Relaxed structures: RhAsS

Films of RhAsS with (001) faces were cut to different thicknesses. Each has the bulk's composition, and bare surfaces. The in-plane lattice was held at the bulk's, and all atoms relaxed.

RhAsS (P213), relaxed in r2SCAN+D3(BJ):
{"group": "P2_13", "cell": {"a": 5.78}, "sites": [["As", "4a", 0.1345, 0.8655, 0.3655], ["Rh", "4a", 0.2471, 0.7471, 0.7529], ["S", "4a", 0.137, 0.363, 0.637]]}

The (001) surface of RhAsS (P213), 5.8 Å film, relaxed in HSE06:
12
Lattice="5.7725 0 0 0 5.7725 0 0 0 17.2282" pbc="T T F"
As 0.722 3.602 6.542
S 3.64 2.074 6.587
Rh 1.503 1.444 7.265
Rh 4.344 4.234 7.349
As 5.014 0.746 7.784
S 2.095 4.946 7.777
As 2.128 2.14 9.444
S 4.982 3.712 9.452
Rh 1.457 4.424 9.88
Rh 4.389 1.443 9.963
S 0.754 0.812 10.641
As 3.608 5.056 10.686

The (001) surface of RhAsS (P213), 5.8 Å film, relaxed in PBEsol:
12
Lattice="5.7582 0 0 0 5.7582 0 0 0 17.2282" pbc="T T F"
As 0.701 3.579 6.546
S 3.617 2.108 6.591
Rh 1.514 1.447 7.27
Rh 4.319 4.223 7.365
As 5.019 0.738 7.758
S 2.106 4.956 7.756
As 2.139 2.141 9.47
S 4.985 3.681 9.472
Rh 1.44 4.414 9.863
Rh 4.393 1.432 9.958
S 0.738 0.772 10.637
As 3.58 5.058 10.682

The (001) surface of RhAsS (P213), 5.8 Å film, relaxed in r2SCAN:
12
Lattice="5.8081 0 0 0 5.8081 0 0 0 17.2282" pbc="T T F"
As 0.723 3.626 6.526
S 3.655 2.102 6.57
Rh 1.51 1.469 7.267
Rh 4.378 4.265 7.345
As 5.046 0.755 7.756
S 2.113 4.983 7.757
As 2.142 2.149 9.472
S 5.017 3.729 9.472
Rh 1.474 4.447 9.883
Rh 4.415 1.435 9.961
S 0.751 0.802 10.658
As 3.627 5.086 10.702

The (001) surface of RhAsS (P213), 5.8 Å film, relaxed in r2SCAN+D3(BJ):
12
Lattice="5.7799 0 0 0 5.7799 0 0 0 17.2282" pbc="T T F"
As 0.724 3.614 6.518
S 3.64 2.085 6.558
Rh 1.502 1.456 7.265
Rh 4.353 4.246 7.341
As 5.019 0.753 7.762
S 2.102 4.957 7.765
As 2.129 2.137 9.466
S 4.992 3.713 9.464
Rh 1.463 4.423 9.887
Rh 4.392 1.434 9.964
S 0.75 0.805 10.67
As 3.614 5.055 10.711

The (001) surface of RhAsS (P213), 8.6 Å film, relaxed in HSE06:
18
Lattice="5.7725 0 0 0 5.7725 0 0 0 20.1073" pbc="T T F"
As 0.683 3.601 6.533
S 3.625 2.087 6.568
Rh 1.473 1.453 7.257
Rh 4.33 4.259 7.344
S 2.075 4.972 7.75
As 4.981 0.786 7.838
As 2.116 2.142 9.402
S 5.001 3.704 9.395
Rh 1.421 4.369 10.028
Rh 4.352 1.483 10.08
S 0.772 0.817 10.712
As 3.657 5.028 10.705
As 0.791 3.672 12.269
S 3.698 2.086 12.358
Rh 1.443 1.373 12.764
Rh 4.299 4.339 12.85
S 2.148 4.974 13.54
As 5.09 0.715 13.575

The (001) surface of RhAsS (P213), 8.6 Å film, relaxed in PBEsol:
18
Lattice="5.7582 0 0 0 5.7582 0 0 0 20.1073" pbc="T T F"
As 0.647 3.569 6.543
S 3.586 2.11 6.571
Rh 1.465 1.445 7.253
Rh 4.289 4.243 7.362
S 2.067 4.967 7.737
As 4.966 0.779 7.831
As 2.121 2.147 9.397
S 4.996 3.68 9.398
Rh 1.406 4.365 10.024
Rh 4.353 1.486 10.083
S 0.762 0.801 10.71
As 3.638 5.026 10.71
As 0.792 3.658 12.277
S 3.691 2.088 12.37
Rh 1.469 1.364 12.745
Rh 4.293 4.324 12.854
S 2.172 4.989 13.537
As 5.111 0.69 13.564

The (001) surface of RhAsS (P213), 8.6 Å film, relaxed in r2SCAN:
18
Lattice="5.8081 0 0 0 5.8081 0 0 0 20.1073" pbc="T T F"
S 3.648 2.105 6.539
As 0.692 3.62 6.513
Rh 1.485 1.473 7.243
Rh 4.371 4.285 7.33
S 2.1 5.003 7.715
As 5.018 0.793 7.811
As 2.13 2.154 9.4
S 5.032 3.722 9.393
Rh 1.433 4.388 10.037
Rh 4.376 1.484 10.07
S 0.776 0.818 10.714
As 3.678 5.058 10.707
As 0.79 3.697 12.296
S 3.708 2.099 12.392
Rh 1.437 1.381 12.777
Rh 4.323 4.377 12.864
As 5.116 0.716 13.594
S 2.16 5.009 13.568

The (001) surface of RhAsS (P213), 8.6 Å film, relaxed in r2SCAN+D3(BJ):
18
Lattice="5.7799 0 0 0 5.7799 0 0 0 20.1073" pbc="T T F"
S 3.635 2.09 6.534
As 0.693 3.608 6.511
Rh 1.48 1.461 7.245
Rh 4.35 4.266 7.333
S 2.091 4.978 7.731
As 4.995 0.79 7.819
As 2.119 2.142 9.399
S 5.008 3.704 9.392
Rh 1.425 4.369 10.036
Rh 4.355 1.479 10.071
S 0.772 0.814 10.715
As 3.661 5.032 10.708
As 0.785 3.68 12.288
S 3.689 2.088 12.377
Rh 1.43 1.376 12.775
Rh 4.3 4.351 12.862
As 5.087 0.718 13.596
S 2.145 4.98 13.573

The (001) surface of RhAsS (P213), 11.5 Å film, relaxed in HSE06:
24
Lattice="5.7725 0 0 0 5.7725 0 0 0 22.9864" pbc="T T F"
As 0.702 3.576 6.522
S 3.634 2.045 6.561
Rh 1.487 1.416 7.247
Rh 4.342 4.219 7.329
As 4.995 0.743 7.828
S 2.081 4.933 7.771
As 2.125 2.104 9.391
S 5 3.676 9.387
Rh 1.434 4.347 10.022
Rh 4.362 1.445 10.066
S 0.799 0.782 10.689
As 3.674 4.989 10.709
S 3.686 2.104 12.298
As 0.787 3.67 12.277
Rh 1.476 1.441 12.921
Rh 4.321 4.311 12.965
As 5.011 0.782 13.595
S 2.114 4.983 13.599
As 2.108 2.143 15.159
S 4.967 3.726 15.216
Rh 4.374 1.47 15.74
Rh 1.456 4.44 15.658
S 0.747 0.842 16.426
As 3.588 5.083 16.464

The (001) surface of RhAsS (P213), 11.5 Å film, relaxed in PBEsol:
24
Lattice="5.7582 0 0 0 5.7582 0 0 0 22.9864" pbc="T T F"
As 0.678 3.549 6.53
S 3.607 2.07 6.569
Rh 1.49 1.411 7.247
Rh 4.316 4.205 7.343
As 4.991 0.737 7.827
S 2.086 4.932 7.765
As 2.134 2.111 9.392
S 4.999 3.657 9.388
Rh 1.425 4.347 10.017
Rh 4.367 1.449 10.079
S 0.796 0.774 10.703
As 3.66 4.983 10.724
S 3.675 2.105 12.284
As 0.78 3.654 12.263
Rh 1.488 1.43 12.907
Rh 4.304 4.29 12.969
As 5.013 0.768 13.595
S 2.12 4.98 13.598
As 2.112 2.142 15.159
S 4.965 3.705 15.222
Rh 1.436 4.432 15.643
Rh 4.369 1.468 15.739
S 0.728 0.809 16.417
As 3.557 5.089 16.456

The (001) surface of RhAsS (P213), 11.5 Å film, relaxed in r2SCAN:
24
Lattice="5.8081 0 0 0 5.8081 0 0 0 22.9864" pbc="T T F"
S 3.653 2.067 6.526
As 0.708 3.599 6.489
Rh 1.497 1.439 7.225
Rh 4.381 4.248 7.305
S 2.103 4.967 7.731
As 5.029 0.752 7.792
As 2.133 2.117 9.383
S 5.027 3.697 9.375
Rh 1.444 4.37 10.018
Rh 4.382 1.447 10.05
S 0.799 0.786 10.687
As 3.692 5.019 10.707
S 3.703 2.118 12.3
As 0.788 3.693 12.279
Rh 1.478 1.458 12.936
Rh 4.348 4.342 12.968
As 5.037 0.787 13.603
S 2.123 5.015 13.612
As 2.125 2.152 15.195
S 5.007 3.745 15.255
Rh 1.477 4.465 15.682
Rh 4.401 1.465 15.761
S 0.749 0.837 16.46
As 3.612 5.113 16.497

The (001) surface of RhAsS (P213), 11.5 Å film, relaxed in r2SCAN+D3(BJ):
24
Lattice="5.7799 0 0 0 5.7799 0 0 0 22.9864" pbc="T T F"
S 3.639 2.053 6.529
As 0.708 3.587 6.495
Rh 1.491 1.428 7.234
Rh 4.359 4.229 7.314
As 5.005 0.75 7.807
S 2.094 4.943 7.75
As 2.122 2.107 9.389
S 5.002 3.68 9.38
Rh 1.434 4.351 10.023
Rh 4.36 1.443 10.058
S 0.794 0.782 10.693
As 3.672 4.996 10.712
S 3.684 2.108 12.294
As 0.782 3.674 12.275
Rh 1.471 1.447 12.928
Rh 4.324 4.319 12.964
As 5.011 0.783 13.598
S 2.112 4.99 13.606
As 2.115 2.14 15.179
S 4.984 3.727 15.236
Rh 1.469 4.441 15.673
Rh 4.381 1.462 15.752
S 0.75 0.837 16.458
As 3.598 5.083 16.492

The (001) surface of RhAsS (P213), 14.4 Å film, relaxed in HSE06:
30
Lattice="5.7725 0 0 0 5.7725 0 0 0 25.8655" pbc="T T F"
As 0.69 3.596 6.519
S 3.623 2.069 6.559
Rh 1.476 1.439 7.246
Rh 4.331 4.243 7.327
As 4.984 0.767 7.826
S 2.071 4.957 7.764
As 2.113 2.127 9.389
S 4.99 3.7 9.385
Rh 1.421 4.367 10.017
Rh 4.351 1.47 10.062
S 0.787 0.805 10.696
As 3.66 5.015 10.708
S 3.679 2.118 12.292
As 0.778 3.687 12.266
Rh 1.462 1.445 12.913
Rh 4.311 4.331 12.953
As 4.994 0.801 13.6
S 2.094 5.004 13.573
As 2.112 2.129 15.158
S 4.986 3.691 15.169
Rh 4.351 1.481 15.848
Rh 1.422 4.356 15.803
S 0.782 0.813 16.481
As 3.659 5.013 16.476
As 0.788 3.653 18.04
S 3.701 2.07 18.101
Rh 1.441 1.356 18.538
Rh 4.296 4.325 18.62
As 5.083 0.71 19.346
S 2.15 4.955 19.307

The (001) surface of RhAsS (P213), 14.4 Å film, relaxed in PBEsol:
30
Lattice="5.7582 0 0 0 5.7582 0 0 0 25.8655" pbc="T T F"
As 0.657 3.565 6.532
S 3.586 2.092 6.571
Rh 1.469 1.432 7.25
Rh 4.295 4.225 7.346
As 4.971 0.758 7.828
S 2.067 4.953 7.762
As 2.114 2.133 9.392
S 4.982 3.679 9.39
Rh 1.403 4.365 10.016
Rh 4.346 1.474 10.075
S 0.773 0.793 10.71
As 3.638 5.01 10.725
S 3.664 2.119 12.282
As 0.766 3.67 12.258
Rh 1.468 1.433 12.9
Rh 4.291 4.312 12.965
As 4.992 0.791 13.608
S 2.094 4.998 13.583
As 2.12 2.131 15.14
S 4.985 3.672 15.156
Rh 4.355 1.486 15.849
Rh 1.412 4.353 15.791
S 0.776 0.8 16.475
As 3.644 5.012 16.473
As 0.787 3.637 18.038
S 3.691 2.074 18.103
Rh 1.463 1.346 18.519
Rh 4.289 4.311 18.616
As 5.102 0.686 19.334
S 2.172 4.971 19.295

The (001) surface of RhAsS (P213), 14.4 Å film, relaxed in r2SCAN:
30
Lattice="5.8081 0 0 0 5.8081 0 0 0 25.8655" pbc="T T F"
S 3.645 2.089 6.516
As 0.698 3.617 6.477
Rh 1.489 1.46 7.215
Rh 4.374 4.269 7.295
S 2.097 4.989 7.716
As 5.021 0.774 7.781
As 2.125 2.139 9.372
S 5.022 3.719 9.363
Rh 4.373 1.471 10.036
Rh 1.434 4.388 10.005
S 0.789 0.807 10.683
As 3.682 5.044 10.695
S 3.701 2.13 12.286
As 0.784 3.71 12.262
Rh 1.465 1.458 12.917
Rh 4.343 4.362 12.949
As 5.025 0.806 13.604
S 2.107 5.034 13.58
As 2.126 2.14 15.17
S 5.019 3.711 15.182
Rh 1.435 4.375 15.829
Rh 4.374 1.484 15.861
S 0.787 0.815 16.502
As 3.683 5.043 16.494
S 3.711 2.085 18.15
As 0.787 3.678 18.084
Rh 1.434 1.365 18.571
Rh 4.32 4.364 18.65
S 2.163 4.993 19.35
As 5.11 0.713 19.388

The (001) surface of RhAsS (P213), 14.4 Å film, relaxed in r2SCAN+D3(BJ):
30
Lattice="5.7799 0 0 0 5.7799 0 0 0 25.8655" pbc="T T F"
S 3.633 2.074 6.524
As 0.7 3.605 6.491
Rh 1.483 1.449 7.231
Rh 4.352 4.25 7.31
S 2.088 4.964 7.742
As 4.998 0.771 7.803
As 2.114 2.128 9.384
S 4.997 3.701 9.376
Rh 1.425 4.368 10.016
Rh 4.352 1.467 10.05
S 0.784 0.802 10.695
As 3.663 5.02 10.707
S 3.683 2.12 12.286
As 0.779 3.691 12.264
Rh 1.46 1.449 12.915
Rh 4.32 4.339 12.951
As 5.001 0.801 13.602
S 2.097 5.01 13.579
As 2.117 2.13 15.159
S 4.995 3.692 15.171
Rh 4.355 1.478 15.85
Rh 1.427 4.357 15.815
S 0.783 0.811 16.49
As 3.666 5.018 16.482
S 3.692 2.074 18.124
As 0.782 3.661 18.063
Rh 1.428 1.36 18.555
Rh 4.297 4.339 18.635
S 2.147 4.964 19.341
As 5.08 0.715 19.375
